Relaxed structures: Ti4Cr3N7

The amount of Pb in Ti4Cr3N7 was varied, by putting it in place of one Ti atom (site 2 of 4) in cells of 28 and 14 atoms. In each cell the atoms and the lattice relaxed.

Pb substituting for Ti (site 2 of 4) in Ti4Cr3N7 (I4mm), 12.5% Pb, spin-polarized, not the ground state, relaxed in PBEsol:
28
Lattice="-2.9079 2.9079 0 -2.9082 -2.9082 0 -1.4541 -1.4541 17.0801" pbc="T T T"
Ti -4.362 -1.454 1.926
N -2.908 -2.908 2.008
Ti -1.454 -1.454 1.997
N -2.908 0 2.01
N -4.362 -1.454 4.014
N -1.454 -1.454 4.131
Ti -2.908 -2.908 4.194
Ti -2.908 0 4.194
Ti -1.454 -1.454 6.108
N -2.908 -2.908 6.237
N -2.908 0 6.237
Pb -4.362 -1.454 7.56
N -1.454 -1.454 10.726
N -4.362 -1.454 10.772
Cr -2.908 -2.908 10.903
Cr -2.908 0 10.885
N -2.908 -2.908 12.877
Ti -4.362 -1.454 12.9
Ti -1.454 -1.454 12.895
N -2.908 0 12.866
Cr -2.908 -2.908 14.913
Cr -2.908 0 14.937
N -4.362 -1.454 15.015
N -1.454 -1.454 15.008
N -2.908 0 16.924
N -2.908 -2.908 16.962
Cr -4.362 -1.454 17.043
Cr -1.454 -1.454 17.041

Pb substituting for Ti (site 2 of 4) in Ti4Cr3N7 (I4mm), 25% Pb, spin-polarized, not the ground state, relaxed in PBEsol:
14
Lattice="0 -2.9318 0 -2.9318 0 0 1.4659 -1.4659 -17.2759" pbc="T T T"
Ti 0 -2.932 -15.363
N -1.466 -1.466 -15.31
N 0 -2.932 -13.278
Ti -1.466 -1.466 -13.019
N -1.466 -1.466 -11.132
Pb 0 -2.932 -9.962
N 0 -2.932 -6.352
Cr -1.466 -1.466 -6.211
Ti 0 -2.932 -4.229
N -1.466 -1.466 -4.244
Cr -1.466 -1.466 -2.179
N 0 -2.932 -2.118
N -1.466 -1.466 -0.193
Cr 0 -2.932 -0.066
